Crystal record: Hf2TiS2Se4 (C2/m)

The starting structure is that of HfSe2 (P-3m1), with 1/3 of the Hf replaced by Ti and 1/3 of the Se replaced by S in one ordered arrangement.

How was it computed?
VASP relaxed the cell in HSE06+D3, with PBE PAW potentials (S, Ti_sv, Se, Hf_pv), a 450 eV cutoff, Gaussian smearing of 0.1 eV, 25% exact exchange screened at 0.2 1/Å, Pulay mixing, and energies, forces and stresses corrected to twice the k-points along each axis by r2SCAN's change. That geometry also served for r2SCAN-L (VASP). A copy was also relaxed with r2SCAN+D3(BJ) (our DFT code) and rVV10 (our DFT code).

Computing times, on virtual CPUs of a shared AMD EPYC server
Method | k-points | One run
HSE06+D3 (VASP) | 4×3×4 | not given
rVV10 (our DFT code) | 8×5×8 | 2.3 min on 2 CPUs
r2SCAN+D3(BJ) (our DFT code) | 8×5×8 | 2.7 min on 1 CPU
r2SCAN+SOC (our DFT code) | 8×5×8 | 2.8 min on 6 CPUs
r2SCAN-L (VASP) | 8×5×8 | not given
One run is the wall time to compute the 9-atom cell from scratch, at fixed geometry with those k-points, plus any analysis of its bands, orbitals and charges, which differs between methods. Semilocal runs correct the energies, forces and stresses of HSE06+D3 (VASP) for a coarse k-mesh, and a single run's time leaves them out.

The formation energy's elemental references include the S8 molecule. HSE06+D3 (VASP): In tests on layered crystals, this functional mostly had a layer's own lattice within 1%, but put the layers 2 to 3% too far apart. r2SCAN-L is an orbital-free form of r2SCAN, which takes the density's Laplacian in place of the kinetic energy density. r2SCAN-L typically makes a semiconductor's gap 0.8 eV too narrow. The HSE06+D3 k-mesh is coarse, which can put its gap about 0.05 eV off.

What does the calculation predict?
Property | Method and value
Band gap (eV) | HSE06+D3 gives 0.84, r2SCAN+D3(BJ) gives 0.37, r2SCAN-L gives 0.33, rVV10 gives 0.10
Formation energy (eV/atom) | r2SCAN+D3(BJ) gives −1.569, rVV10 gives −1.339
Volume per atom (Å³) | HSE06+D3 gives 23.54, r2SCAN+D3(BJ) gives 23.24, rVV10 gives 23.78

In HSE06+D3 the gap is indirect; the valence edge is mainly Se p.

Where are the atoms?
The crystal is monoclinic (C2/m). Its primitive cell in POSCAR format:
Hf2TiS2Se4
1.0
0 3.6325 0
-0.009 0 6.181
9.4356 -1.8163 -0.0144
S Ti Se Hf
2 1 4 2
Direct
0.7783 0.231 0.5567
0.2217 0.769 0.4433
0 0 0
0.108 0.2517 0.2161
0.5522 0.7552 0.1044
0.4478 0.2448 0.8956
0.892 0.7483 0.7839
0.6673 0.9979 0.3346
0.3327 0.0021 0.6654